Relaxed structures: K2NaLiS2

In K2NaLiS2, every S atom was replaced by Se or Te. Each began in the structure of K2NaLiS2, and the atoms and the lattice relaxed within its symmetry.

K2NaLiS2 (P-4m2), relaxed in LDA (GPAW):
{"group": "P-4m2", "cell": {"a": 4.34, "c": 7.022}, "sites": [["K", "2g", 0, 0.5, 0.348], ["Li", "1b", 0.5, 0.5, 0], ["Na", "1a", 0, 0, 0], ["S", "2g", 0, 0.5, 0.7907]]}

K2NaLiSe2 (P-4m2), relaxed in PBEsol (Quantum ESPRESSO):
{"group": "P-4m2", "cell": {"a": 4.59, "c": 7.448}, "sites": [["K", "2g", 0, 0.5, 0.3462], ["Li", "1b", 0.5, 0.5, 0], ["Na", "1a", 0, 0, 0], ["Se", "2g", 0, 0.5, 0.7889]]}

K2NaLiSe2 (P-4m2), relaxed in LDA (GPAW):
{"group": "P-4m2", "cell": {"a": 4.503, "c": 7.308}, "sites": [["K", "2g", 0, 0.5, 0.3462], ["Li", "1b", 0.5, 0.5, 0], ["Na", "1a", 0, 0, 0], ["Se", "2g", 0, 0.5, 0.7873]]}

K2NaLiTe2 (P-4m2), relaxed in LDA (GPAW):
{"group": "P-4m2", "cell": {"a": 4.793, "c": 7.799}, "sites": [["K", "2g", 0, 0.5, 0.3424], ["Li", "1b", 0.5, 0.5, 0], ["Na", "1a", 0, 0, 0], ["Te", "2g", 0, 0.5, 0.7823]]}

K2NaLiSe2 (P-4m2), held on the lattice of K2NaLiS2, relaxed in PBEsol (Quantum ESPRESSO):
{"group": "P-4m2", "cell": {"a": 4.42, "c": 7.148}, "sites": [["K", "2g", 0, 0.5, 0.3463], ["Li", "1b", 0.5, 0.5, 0], ["Na", "1a", 0, 0, 0], ["Se", "2g", 0, 0.5, 0.7849]]}

K2NaLiSe2 (P-4m2), held on the lattice of K2NaLiS2, relaxed in LDA (GPAW):
{"group": "P-4m2", "cell": {"a": 4.341, "c": 7.021}, "sites": [["K", "2g", 0, 0.5, 0.3457], ["Li", "1b", 0.5, 0.5, 0], ["Na", "1a", 0, 0, 0], ["Se", "2g", 0, 0.5, 0.7837]]}

K2NaLiSe2 (P-4m2), held on the lattice of K2NaLiS2, relaxed in r2SCAN (VASP):
{"group": "P-4m2", "cell": {"a": 4.465, "c": 7.17}, "sites": [["K", "2g", 0, 0.5, 0.3455], ["Li", "1b", 0.5, 0.5, 0], ["Na", "1a", 0, 0, 0], ["Se", "2g", 0, 0.5, 0.788]]}
